Relaxed structures: Hf2ZrGeO8

In Hf2ZrGeO8, every O atom was replaced by S or Se. Each began in the structure of Hf2ZrGeO8, and the atoms and the lattice relaxed within its symmetry.

Hf2ZrGeS8 (R3m), unstable to distortion according to a learned potential, relaxed in PBEsol (VASP):
{"group": "R3m", "cell": {"a": 4.655, "c": 35.303}, "sites": [["Ge", "3a", 0, 0, 0.7496], ["Hf", "3a", 0, 0, 0.2506], ["Hf", "3a", 0, 0, 0.9998], ["S", "3a", 0, 0, 0.0698], ["S", "3a", 0, 0, 0.1796], ["S", "3a", 0, 0, 0.3224], ["S", "3a", 0, 0, 0.4293], ["S", "3a", 0, 0, 0.5744], ["S", "3a", 0, 0, 0.6742], ["S", "3a", 0, 0, 0.8238], ["S", "3a", 0, 0, 0.9268], ["Zr", "3a", 0, 0, 0.4997]]}
